Tetragonal NiCuAl3 from first principles

The starting structure is that of Al (Fm-3m), with 1/5 of the Al replaced by Ni and 1/5 of the Al replaced by Cu in one ordered arrangement.

We optimised the atoms and lattice with plane-wave PBEsol in VASP, keeping the symmetry. For comparison we relaxed it with the machine-learned potential PET-OMat-S.

Computing times, on virtual CPUs of a shared server
Method | k-points | One run
PBEsol (VASP) | 13×13×13 | 1.7 min on 1 CPU
r2SCAN (VASP) | 13×13×13 | 3.2 min on 4 CPUs
PET-OMat-S | n/a | under 1 s on 1 CPU
One run is the wall time to compute the 5-atom cell from scratch, at fixed geometry with those k-points, plus any analysis of its bands, orbitals and charges, which differs between methods.

A machine-learned potential finds that this structure, once disturbed, distorts and gains at least 28 meV per atom. The density of states is a broadened average over interpolated bands, and can be 20% or more from the value at the Fermi level itself. The properties listed below are for a state with no moment on Ni.

The crystal is tetragonal (I4mm). Its primitive cell in extended XYZ format, in Å:
5
Lattice="-2.8035 0 0 0 2.8035 0 1.4018 -1.4018 -8.395" pbc="T T T"
Al -1.402 1.402 -1.579
Al -1.402 1.402 -4.88
Al 0 0 -6.995
Ni 0 0 -0.115
Cu 0 0 -3.221

At 0 K, PET-OMat-S finds it unstable against strain.

Property | Method and value
Formation energy (eV/atom) | PBEsol gives −0.311, PET-OMat-S gives −0.304
Volume per atom (Å³) | PBEsol gives 13.20, PET-OMat-S gives 13.49
Density of states at E_F (states/eV per atom) | PBEsol gives 0.40

It has no band gap in PBEsol. The force field EAM has no result, as it relaxes the parent to another structure.